Crystal record: TiRh4Zn2Ge (I4mm)

TiRh4Zn2Ge was modelled from TiRh4Zn2Ge (P4/mmm) by rearranging the Zn and Ge atoms into a pattern of space group I4mm.

Method
Our DFT code relaxed the cell in r2SCAN, with our DFT code's soft PAW datasets, plane waves to 500 eV, Gaussian smearing of 0.1 eV. That geometry also served for the hybrid HSE06 (our DFT code). A copy was also relaxed with PBEsol (our DFT code).

Computing times, on virtual CPUs of a shared AMD EPYC server
Method | k-points | One run
r2SCAN (our DFT code) | 6×6×6 | 3.2 min on 1 CPU
r2SCAN (GPAW) | 6×6×6 | not given
PBEsol (our DFT code) | 6×6×6 | 87 s on 1 CPU
r2SCAN (our DFT code, second run) | 6×6×6 | 1.9 min on 1 CPU
HSE06 (our DFT code) | 6×6×6 | 5.5 min on 12 CPUs
HISS (our DFT code) | 6×6×6 | 5.1 min on 12 CPUs
One run is the wall time to compute the 16-atom cell from scratch, at fixed geometry with those k-points, plus any analysis of its bands, orbitals and charges, which differs between methods.

HSE06 tends to make a metal's bands too wide and its moments too large, so a GGA is often nearer to measurement. The density of states is a broadened average over interpolated bands, and can be 20% or more from the value at the Fermi level itself.

Structure
The crystal is tetragonal (I4mm). Its primitive cell in POSCAR format:
TiRh4Zn2Ge
1.0
4.2335 -4.2335 0
4.2335 4.2335 0
-4.2335 0 6.0818
Ti Zn Ge Rh
2 4 2 8
Direct
0.0007 0.0007 0.0014
0.5007 0.5007 0.0014
0.2498 0.2498 0.4996
0.7498 0.7498 0.4996
0.0074 0.5074 0.0147
0.2443 0.7443 0.4886
0.4928 0.9928 0.9855
0.7547 0.2547 0.5093
0.384 0.884 0.2514
0.8675 0.3675 0.2514
0.6269 0.1269 0.7485
0.1216 0.6216 0.7485
0.8675 0.884 0.2514
0.384 0.3675 0.2514
0.1216 0.1269 0.7485
0.6269 0.6216 0.7485

Properties
Property | r2SCAN | HSE06 | PBEsol
Formation energy (eV/atom) | −0.723 | n/a | −0.684
Volume per atom (Å³) | 13.62 | n/a | 13.45
Bulk modulus (GPa) | n/a | n/a | 215
Density of states within 0.4 eV of E_F (states/eV per atom) | 0.31 | 0.21 | 0.34

It has no band gap in r2SCAN. It has none in HSE06 or HISS either.

Stability
At 0 K, PBEsol finds no imaginary vibration at the zone centre. In r2SCAN another ordering, of space group P4/mmm, lies 9 meV/atom lower.